Crystal record: Sc2Zr3N4 (P-3m1)

The starting structure is a calculated one from the Alexandria database (agm005689821).

How was it computed?
r2SCAN: meta-GGA DFT (our DFT code), gave the structure
HSE06: hybrid DFT (our DFT code), at the r2SCAN geometry
PBEsol: plane-wave DFT (our DFT code), relaxed for itself
MACE-MPA-0: machine-learned potential, relaxed for itself

Computing times, on virtual CPUs of a shared AMD EPYC server
Method | k-points | One run
r2SCAN (our DFT code) | 11×11×2 | 28 s on 1 CPU
r2SCAN (VASP) | 11×11×2 | not given
PBEsol (our DFT code) | 11×11×2 | 19 s on 1 CPU
r2SCAN+D3(BJ)-ATM (our DFT code) | 11×11×2 | 18 s on 1 CPU
HSE06 (our DFT code) | 10×10×2 | 67 s on 2 CPUs
HISS (our DFT code) | 10×10×2 | 65 s on 2 CPUs
MACE-MPA-0 | n/a | under 1 s on 1 CPU
One run is the wall time to compute the 9-atom cell from scratch, at fixed geometry with those k-points, plus any analysis of its bands, orbitals and charges, which differs between methods.

HSE06 tends to make a metal's bands too wide and its moments too large, so a GGA is often nearer to measurement. The density of states is a broadened average over interpolated bands, and can be 20% or more from the value at the Fermi level itself. A review of the runs doubts the density of states from r2SCAN (our DFT code), PBEsol (our DFT code), r2SCAN+D3(BJ)-ATM (our DFT code), HSE06 (our DFT code) and HISS (our DFT code), as the average over energy may be far from the value at the Fermi level itself, and can even change the other way.

Where are the atoms?
The crystal is trigonal (P-3m1). Its primitive cell in POSCAR format:
Sc2Zr3N4
1.0
1.6145 -2.7964 0
1.6145 2.7964 0
0 0 13.0906
N Sc Zr
4 2 3
Direct
0 0 0.2975
0 0 0.7025
0.6667 0.3333 0.9026
0.3333 0.6667 0.0974
0.6667 0.3333 0.2021
0.3333 0.6667 0.7979
0 0 0
0.6667 0.3333 0.602
0.3333 0.6667 0.398

What is known of its stability?
At 0 K, PBEsol finds it unstable against strain.

What does the calculation predict?
Formation energy (eV/atom): r2SCAN gives −1.866, PBEsol gives −1.806, MACE-MPA-0 gives −1.670
Volume per atom (Å³): r2SCAN gives 13.13, PBEsol gives 12.83, MACE-MPA-0 gives 13.15
Density of states at E_F (states/eV per atom): r2SCAN gives 0.35, HSE06 gives 0.28, PBEsol gives 0.41
Highest phonon at Γ (cm⁻¹): PBEsol gives 562, MACE-MPA-0 gives 541

It has no band gap in r2SCAN, and the states at the Fermi level are mainly Zr d. It has none in HSE06 or HISS either. With 14×14×3 k-points in place of 11×11×2, r2SCAN gives a density of states at E_F of 0.38 states/eV per atom.